Relaxed structures: MnTe2

In MnTe2, every Te atom was replaced by S or Se. Each began in the structure of MnTe2, and the atoms and the lattice relaxed within its symmetry.

MnTe2 (Pa-3), spin-polarized, relaxed in LDA (VASP):
{"group": "Pa-3", "cell": {"a": 6.245}, "sites": [["Mn", "4a", 0, 0, 0], ["Te", "8c", 0.1343, 0.6343, 0.8657]]}

MnTe2 (Pa-3), spin-polarized, relaxed in LAK (VASP) (doubtful):
{"group": "Pa-3", "cell": {"a": 7.163}, "sites": [["Mn", "4a", 0, 0, 0], ["Te", "8c", 0.1125, 0.6125, 0.8875]]}

MnS2 (Pa-3), spin-polarized, relaxed in PBEsol (GPAW):
{"group": "Pa-3", "cell": {"a": 5.446}, "sites": [["Mn", "4a", 0, 0, 0], ["S", "8c", 0.1197, 0.6197, 0.8803]]}

MnS2 (Pa-3), spin-polarized, relaxed in LDA (VASP):
{"group": "Pa-3", "cell": {"a": 5.406}, "sites": [["Mn", "4a", 0, 0, 0], ["S", "8c", 0.1207, 0.6207, 0.8793]]}

MnS2 (Pa-3), spin-polarized, relaxed in LAK (VASP) (doubtful):
{"group": "Pa-3", "cell": {"a": 6.188}, "sites": [["Mn", "4a", 0, 0, 0], ["S", "8c", 0.0969, 0.5969, 0.9031]]}

MnSe2 (Pa-3), spin-polarized, relaxed in PBEsol (GPAW):
{"group": "Pa-3", "cell": {"a": 5.8}, "sites": [["Mn", "4a", 0, 0, 0], ["Se", "8c", 0.1277, 0.6277, 0.8723]]}

MnSe2 (Pa-3), spin-polarized, relaxed in LDA (VASP):
{"group": "Pa-3", "cell": {"a": 5.755}, "sites": [["Mn", "4a", 0, 0, 0], ["Se", "8c", 0.1285, 0.6285, 0.8715]]}

MnSe2 (Pa-3), spin-polarized, relaxed in LAK (VASP) (doubtful):
{"group": "Pa-3", "cell": {"a": 6.567}, "sites": [["Mn", "4a", 0, 0, 0], ["Se", "8c", 0.1049, 0.6049, 0.8951]]}
